Relaxed structures: CuSeO3

Hydrostatic pressure was applied to CuSeO3. The atoms and the lattice relaxed at each pressure.

CuSeO3 (P-1), spin-polarized, not the ground state, relaxed in rVV10 (our DFT code):
{"group": "P-1", "cell": {"a": 3.834, "b": 5.54, "c": 7.232, "alpha": 105.68, "beta": 95.19, "gamma": 101.1}, "sites": [["Cu", "2i", 0.1912, 0.3021, 0.3704], ["O", "2i", 0.0036, 0.0627, 0.7393], ["O", "2i", 0.0634, 0.5794, 0.8357], ["O", "2i", 0.3587, 0.6875, 0.4633], ["Se", "2i", 0.2582, 0.7146, 0.2134]]}

CuSeO3 (P-1), spin-polarized, not the ground state, relaxed in LDA+U (VASP):
{"group": "P-1", "cell": {"a": 3.587, "b": 5.409, "c": 6.837, "alpha": 105.92, "beta": 92.31, "gamma": 100.92}, "sites": [["Cu", "2i", 0.1883, 0.3044, 0.3738], ["O", "2i", 0.0116, 0.9426, 0.2569], ["O", "2i", 0.067, 0.5823, 0.8373], ["O", "2i", 0.3579, 0.6853, 0.4611], ["Se", "2i", 0.2769, 0.7093, 0.2016]]}

CuSeO3 (P-1), spin-polarized, not the ground state, relaxed in r2SCAN+D4 (our DFT code):
{"group": "P-1", "cell": {"a": 3.878, "b": 5.417, "c": 7.029, "alpha": 105.68, "beta": 92.08, "gamma": 102.51}, "sites": [["Cu", "2i", 0.2013, 0.3001, 0.3759], ["O", "2i", 0.0161, 0.9314, 0.2717], ["O", "2i", 0.0367, 0.5846, 0.8298], ["O", "2i", 0.3695, 0.6871, 0.4606], ["Se", "2i", 0.2695, 0.7115, 0.2147]]}

CuSeO3 (P-1), spin-polarized, not the ground state, relaxed in HSE06+D3(BJ) (our DFT code):
{"group": "P-1", "cell": {"a": 3.889, "b": 5.403, "c": 6.969, "alpha": 105.19, "beta": 92.23, "gamma": 103.4}, "sites": [["Cu", "2i", 0.1992, 0.2946, 0.3744], ["O", "2i", 0.0164, 0.9242, 0.2704], ["O", "2i", 0.0349, 0.5898, 0.8337], ["O", "2i", 0.37, 0.6834, 0.4569], ["Se", "2i", 0.2681, 0.7087, 0.2132]]}

CuSeO3 (P-1), spin-polarized, not the ground state, relaxed in LDA (CP2K):
{"group": "P-1", "cell": {"a": 3.616, "b": 5.464, "c": 6.896, "alpha": 105.92, "beta": 94.44, "gamma": 100.13}, "sites": [["Cu", "2i", 0.1801, 0.3033, 0.3732], ["O", "2i", 0.0042, 0.0585, 0.7493], ["O", "2i", 0.0824, 0.5801, 0.8406], ["O", "2i", 0.3442, 0.6863, 0.4676], ["Se", "2i", 0.2629, 0.7095, 0.2033]]}

CuSeO3 (P-1), at 2 GPa, spin-polarized, not the ground state, relaxed in r2SCAN+D3(BJ) (our DFT code):
{"group": "P-1", "cell": {"a": 3.696, "b": 5.405, "c": 6.838, "alpha": 74.48, "beta": 89.33, "gamma": 77.84}, "sites": [["Cu", "2i", 0.2035, 0.6987, 0.3748], ["O", "2i", 0.0267, 0.0634, 0.26], ["O", "2i", 0.044, 0.418, 0.8303], ["O", "2i", 0.3678, 0.3115, 0.4567], ["Se", "2i", 0.2835, 0.2921, 0.2025]]}

CuSeO3 (P-1), at 2 GPa, spin-polarized, not the ground state, relaxed in rVV10 (our DFT code):
{"group": "P-1", "cell": {"a": 3.677, "b": 5.516, "c": 7.025, "alpha": 105.03, "beta": 92.44, "gamma": 101.25}, "sites": [["Cu", "2i", 0.1938, 0.3024, 0.3707], ["O", "2i", 0.0083, 0.9414, 0.2488], ["O", "2i", 0.0695, 0.5777, 0.8342], ["O", "2i", 0.3576, 0.6899, 0.4601], ["Se", "2i", 0.2727, 0.7121, 0.2021]]}

CuSeO3 (P-1), at 2 GPa, spin-polarized, not the ground state, relaxed in r2SCAN+D4 (our DFT code):
{"group": "P-1", "cell": {"a": 3.701, "b": 5.406, "c": 6.847, "alpha": 74.47, "beta": 89.44, "gamma": 77.83}, "sites": [["Cu", "2i", 0.2035, 0.6989, 0.3747], ["O", "2i", 0.0263, 0.0636, 0.2604], ["O", "2i", 0.044, 0.4178, 0.8303], ["O", "2i", 0.368, 0.3117, 0.4567], ["Se", "2i", 0.2829, 0.2922, 0.203]]}

CuSeO3 (P-1), at 2 GPa, spin-polarized, not the ground state, relaxed in HSE06+D3(BJ) (our DFT code):
{"group": "P-1", "cell": {"a": 3.683, "b": 5.397, "c": 6.806, "alpha": 74.66, "beta": 89.5, "gamma": 77.5}, "sites": [["Cu", "2i", 0.2006, 0.7032, 0.3735], ["O", "2i", 0.0266, 0.0684, 0.259], ["O", "2i", 0.0449, 0.4148, 0.8332], ["O", "2i", 0.3675, 0.3152, 0.4531], ["Se", "2i", 0.2815, 0.2957, 0.2017]]}

CuSeO3 (P-1), at 4 GPa, spin-polarized, not the ground state, relaxed in r2SCAN+D3(BJ) (our DFT code):
{"group": "P-1", "cell": {"a": 3.597, "b": 5.382, "c": 6.706, "alpha": 75.32, "beta": 87.61, "gamma": 77.29}, "sites": [["Cu", "2i", 0.2057, 0.698, 0.3746], ["O", "2i", 0.0378, 0.0594, 0.2492], ["O", "2i", 0.0492, 0.4196, 0.8293], ["O", "2i", 0.369, 0.3086, 0.4536], ["Se", "2i", 0.2947, 0.2918, 0.1936]]}

CuSeO3 (P-1), at 4 GPa, spin-polarized, not the ground state, relaxed in rVV10 (our DFT code):
{"group": "P-1", "cell": {"a": 3.58, "b": 5.481, "c": 6.863, "alpha": 103.78, "beta": 90.05, "gamma": 102.3}, "sites": [["Cu", "2i", 0.1972, 0.3023, 0.372], ["O", "2i", 0.0265, 0.9457, 0.2361], ["O", "2i", 0.0716, 0.5769, 0.8315], ["O", "2i", 0.3609, 0.6939, 0.4562], ["Se", "2i", 0.2889, 0.7127, 0.1918]]}

CuSeO3 (P-1), at 4 GPa, spin-polarized, not the ground state, relaxed in r2SCAN+D4 (our DFT code):
{"group": "P-1", "cell": {"a": 3.601, "b": 5.384, "c": 6.715, "alpha": 75.29, "beta": 87.73, "gamma": 77.31}, "sites": [["Cu", "2i", 0.2057, 0.6982, 0.3745], ["O", "2i", 0.0371, 0.0597, 0.2498], ["O", "2i", 0.0491, 0.4194, 0.8294], ["O", "2i", 0.3691, 0.3089, 0.4536], ["Se", "2i", 0.2939, 0.2919, 0.1941]]}

CuSeO3 (P-1), at 4 GPa, spin-polarized, not the ground state, relaxed in HSE06+D3(BJ) (our DFT code):
{"group": "P-1", "cell": {"a": 3.58, "b": 5.377, "c": 6.684, "alpha": 75.26, "beta": 87.77, "gamma": 77.14}, "sites": [["Cu", "2i", 0.2027, 0.7024, 0.3734], ["O", "2i", 0.0365, 0.0646, 0.2495], ["O", "2i", 0.0502, 0.4165, 0.8323], ["O", "2i", 0.3685, 0.3127, 0.4502], ["Se", "2i", 0.292, 0.296, 0.1935]]}

CuSeO3 (P-1), at 6 GPa, spin-polarized, not the ground state, relaxed in r2SCAN+D3(BJ) (our DFT code):
{"group": "P-1", "cell": {"a": 3.509, "b": 5.348, "c": 6.596, "alpha": 77.16, "beta": 86.01, "gamma": 75.77}, "sites": [["Cu", "2i", 0.2061, 0.6972, 0.3759], ["O", "2i", 0.0569, 0.4229, 0.8255], ["O", "2i", 0.0624, 0.0517, 0.2317], ["O", "2i", 0.3744, 0.3024, 0.4493], ["Se", "2i", 0.311, 0.2885, 0.1837]]}

CuSeO3 (P-1), at 6 GPa, spin-polarized, not the ground state, relaxed in rVV10 (our DFT code):
{"group": "P-1", "cell": {"a": 3.455, "b": 5.387, "c": 6.695, "alpha": 81.12, "beta": 85.74, "gamma": 72.02}, "sites": [["Cu", "2i", 0.1817, 0.7072, 0.3819], ["O", "2i", 0.0754, 0.4254, 0.8195], ["O", "2i", 0.1297, 0.0296, 0.1953], ["O", "2i", 0.3901, 0.2889, 0.4439], ["Se", "2i", 0.3459, 0.2785, 0.1708]]}

CuSeO3 (P-1), at 6 GPa, spin-polarized, not the ground state, relaxed in r2SCAN+D4 (our DFT code):
{"group": "P-1", "cell": {"a": 3.514, "b": 5.351, "c": 6.604, "alpha": 77.02, "beta": 86.14, "gamma": 75.91}, "sites": [["Cu", "2i", 0.2064, 0.6974, 0.3755], ["O", "2i", 0.0564, 0.4226, 0.8259], ["O", "2i", 0.0601, 0.0525, 0.2331], ["O", "2i", 0.3741, 0.3031, 0.4495], ["Se", "2i", 0.3097, 0.2889, 0.1844]]}

CuSeO3 (P-1), at 6 GPa, spin-polarized, not the ground state, relaxed in HSE06+D3(BJ) (our DFT code):
{"group": "P-1", "cell": {"a": 3.502, "b": 5.348, "c": 6.585, "alpha": 76.36, "beta": 86.38, "gamma": 76.32}, "sites": [["Cu", "2i", 0.2044, 0.7011, 0.3739], ["O", "2i", 0.0506, 0.059, 0.2377], ["O", "2i", 0.056, 0.4191, 0.8298], ["O", "2i", 0.3722, 0.3076, 0.4471], ["Se", "2i", 0.3032, 0.2936, 0.1857]]}

CuSeO3 (P-1), at 8 GPa, spin-polarized, not the ground state, relaxed in r2SCAN+D3(BJ) (our DFT code) (doubtful):
{"group": "P-1", "cell": {"a": 3.405, "b": 5.269, "c": 6.523, "alpha": 80.77, "beta": 84.19, "gamma": 71.75}, "sites": [["Cu", "2i", 0.188, 0.7045, 0.3826], ["O", "2i", 0.0684, 0.4257, 0.8169], ["O", "2i", 0.1399, 0.0308, 0.1977], ["O", "2i", 0.3983, 0.2873, 0.4404], ["Se", "2i", 0.3514, 0.2808, 0.1694]]}

CuSeO3 (P-1), at 8 GPa, spin-polarized, not the ground state, relaxed in rVV10 (our DFT code):
{"group": "P-1", "cell": {"a": 3.404, "b": 5.317, "c": 6.637, "alpha": 94.72, "beta": 95.06, "gamma": 108.2}, "sites": [["Cu", "2i", 0.1182, 0.2844, 0.3859], ["O", "2i", 0.1775, 0.0227, 0.8138], ["O", "2i", 0.316, 0.7175, 0.4405], ["O", "2i", 0.4971, 0.5751, 0.8171], ["Se", "2i", 0.3612, 0.7231, 0.1651]]}

CuSeO3 (P-1), at 8 GPa, spin-polarized, not the ground state, relaxed in LDA+U (VASP):
{"group": "P-1", "cell": {"a": 3.277, "b": 5.223, "c": 6.406, "alpha": 95.71, "beta": 95.68, "gamma": 108.09}, "sites": [["Cu", "2i", 0.1157, 0.2968, 0.3821], ["O", "2i", 0.1671, 0.0247, 0.8066], ["O", "2i", 0.3133, 0.7107, 0.4394], ["O", "2i", 0.4972, 0.5802, 0.8222], ["Se", "2i", 0.3556, 0.7211, 0.1598]]}

CuSeO3 (P-1), at 8 GPa, spin-polarized, not the ground state, relaxed in r2SCAN+D4 (our DFT code):
{"group": "P-1", "cell": {"a": 3.408, "b": 5.273, "c": 6.527, "alpha": 80.7, "beta": 84.23, "gamma": 71.86}, "sites": [["Cu", "2i", 0.1891, 0.7043, 0.3821], ["O", "2i", 0.0678, 0.4258, 0.817], ["O", "2i", 0.138, 0.0315, 0.1985], ["O", "2i", 0.3978, 0.2878, 0.4406], ["Se", "2i", 0.3503, 0.281, 0.1699]]}

CuSeO3 (P-1), at 8 GPa, spin-polarized, not the ground state, relaxed in SCAN+rVV10 (VASP):
{"group": "P-1", "cell": {"a": 3.349, "b": 5.254, "c": 6.513, "alpha": 94.81, "beta": 95.57, "gamma": 108.27}, "sites": [["Cu", "2i", 0.1196, 0.289, 0.3856], ["O", "2i", 0.1793, 0.0253, 0.8091], ["O", "2i", 0.3095, 0.7172, 0.4383], ["O", "2i", 0.4981, 0.5748, 0.8159], ["Se", "2i", 0.3589, 0.7212, 0.1648]]}

CuSeO3 (P-1), at 8 GPa, spin-polarized, not the ground state, relaxed in HSE06+D3(BJ) (our DFT code):
{"group": "P-1", "cell": {"a": 3.407, "b": 5.289, "c": 6.495, "alpha": 79.3, "beta": 84.52, "gamma": 73.32}, "sites": [["Cu", "2i", 0.1976, 0.7031, 0.3777], ["O", "2i", 0.066, 0.4233, 0.8224], ["O", "2i", 0.1044, 0.0445, 0.2101], ["O", "2i", 0.3877, 0.2964, 0.4403], ["Se", "2i", 0.3331, 0.2877, 0.1733]]}

CuSeO3 (P-1), at 8 GPa, spin-polarized, not the ground state, relaxed in LDA (CP2K):
{"group": "P-1", "cell": {"a": 3.285, "b": 5.186, "c": 6.45, "alpha": 95.01, "beta": 95.3, "gamma": 107.4}, "sites": [["Cu", "2i", 0.1258, 0.2856, 0.3865], ["O", "2i", 0.1763, 0.0215, 0.8162], ["O", "2i", 0.3164, 0.7138, 0.4394], ["O", "2i", 0.4867, 0.5817, 0.821], ["Se", "2i", 0.3537, 0.7207, 0.1566]]}
